Relaxed structures: InAs

In InAs, every In atom was replaced by Al or Ga. Each began in the structure of InAs, and the atoms and the lattice relaxed within its symmetry.

InAs (Cmcm), relaxed in r2SCAN (VASP):
{"group": "Cmcm", "cell": {"a": 5.745, "b": 5.764, "c": 17.206}, "sites": [["As", "4c", 0, 0.4697, 0.25], ["As", "8f", 0, 0.0223, 0.071], ["In", "4c", 0, 0.0287, 0.75], ["In", "8f", 0, 0.4769, 0.5884]]}

InAs (Cmcm), relaxed in PBEsol (GPAW):
{"group": "Cmcm", "cell": {"a": 5.675, "b": 5.732, "c": 16.87}, "sites": [["As", "4c", 0, 0.4383, 0.25], ["As", "8f", 0, 0.0422, 0.0722], ["In", "4c", 0, 0.0574, 0.75], ["In", "8f", 0, 0.4548, 0.5892]]}

AlAs (I4/mmm), relaxed in r2SCAN (VASP):
{"group": "I4/mmm", "cell": {"a": 3.715, "c": 5.273}, "sites": [["Al", "2a", 0, 0, 0], ["As", "2b", 0, 0, 0.5]]}

AlAs (started in I4/mmm), relaxed in PBEsol (GPAW):
{"group": "Fm-3m", "cell": {"a": 5.256}, "sites": [["Al", "4a", 0, 0, 0], ["As", "4b", 0, 0, 0.5]]}

GaAs (Cmcm), relaxed in r2SCAN (VASP):
{"group": "Cmcm", "cell": {"a": 5.3, "b": 5.306, "c": 16.759}, "sites": [["As", "4c", 0, 0.4746, 0.25], ["As", "8f", 0, 0.0139, 0.0753], ["Ga", "4c", 0, 0.0245, 0.75], ["Ga", "8f", 0, 0.4863, 0.5956]]}

GaAs (Cmcm), relaxed in PBEsol (GPAW):
{"group": "Cmcm", "cell": {"a": 5.29, "b": 5.347, "c": 16.293}, "sites": [["As", "4c", 0, 0.446, 0.25], ["As", "8f", 0, 0.0353, 0.0763], ["Ga", "4c", 0, 0.0548, 0.75], ["Ga", "8f", 0, 0.4625, 0.5929]]}

GaAs (Cmcm), held on the lattice of InAs, relaxed in r2SCAN (VASP):
{"group": "Cmcm", "cell": {"a": 5.744, "b": 5.764, "c": 17.206}, "sites": [["As", "4c", 0, 0.4716, 0.25], ["As", "8f", 0, 0.0073, 0.0712], ["Ga", "4c", 0, 0.0714, 0.75], ["Ga", "8f", 0, 0.4619, 0.0943]]}

GaAs (Cmcm), held on the lattice of InAs, relaxed in PBEsol (GPAW):
{"group": "Cmcm", "cell": {"a": 5.675, "b": 5.732, "c": 16.871}, "sites": [["As", "4c", 0, 0.4655, 0.25], ["As", "8f", 0, 0.0197, 0.0724], ["Ga", "4c", 0, 0.0628, 0.75], ["Ga", "8f", 0, 0.4976, 0.0901]]}
